ScTlCu2O4 (P-3m1)

This crystal was modelled from ScCuO2 (P63/mmc) by making a 1 + 1 superlattice of Sc and Tl (0001) planes.

How was it computed?
VASP relaxed the cell in r2SCAN, with PBE PAW potentials (O, Sc_sv, Cu, Tl_d), a 520 eV cutoff, Gaussian smearing of 0.1 eV. That geometry also served for LAK (VASP). A copy was also relaxed with PBEsol (VASP) and the machine-learned potential MACE-MPA-0.

Computing times, on virtual CPUs of a shared Intel Xeon server
Method | k-points | One run
r2SCAN (VASP) | 13×13×3 | not given
r2SCAN (GPAW) | 13×13×3 | 3.2 min on 8 CPUs
PBEsol (VASP) | 13×13×3 | not given
LAK (VASP) | 13×13×3 | not given
mTASK (VASP) | 13×13×3 | not given
MACE-MPA-0 | n/a | under 1 s on 1 CPU
One run is the wall time to compute the 8-atom cell from scratch, at fixed geometry with those k-points, plus any analysis of its bands, orbitals and charges, which differs between methods.

The density of states is a broadened average over interpolated bands, and can be 20% or more from the value at the Fermi level itself.

Where are the atoms?
The crystal is trigonal (P-3m1). Its primitive cell in extended XYZ format, in Å:
8
Lattice="3.3317 0 0 -1.6658 2.8853 0 0 0 11.6286" pbc="T T T"
O 0 1.924 1.195
O 1.666 0.962 10.434
O 1.666 0.962 6.791
O 0 1.924 4.837
Tl 0 0 0
Sc 0 0 5.814
Cu 0 1.924 3.015
Cu 1.666 0.962 8.613

What is known of its stability?
At 0 K, MACE-MPA-0 finds no imaginary vibration in a supercell of 32 atoms.

What does the calculation predict?
Method | Formation energy (eV/atom) | Volume per atom (Å³) | Bulk modulus (GPa) | Density of states within 0.4 eV of E_F (states/eV per atom)
r2SCAN | −1.631 | 13.97 | n/a | 0.38
PBEsol | −1.503 | 13.80 | n/a | 0.52
MACE-MPA-0 | −1.599 | 14.45 | 114 | n/a
LAK | n/a | n/a | n/a | 0.32

It has no band gap in r2SCAN, and the states at the Fermi level are mainly Cu d.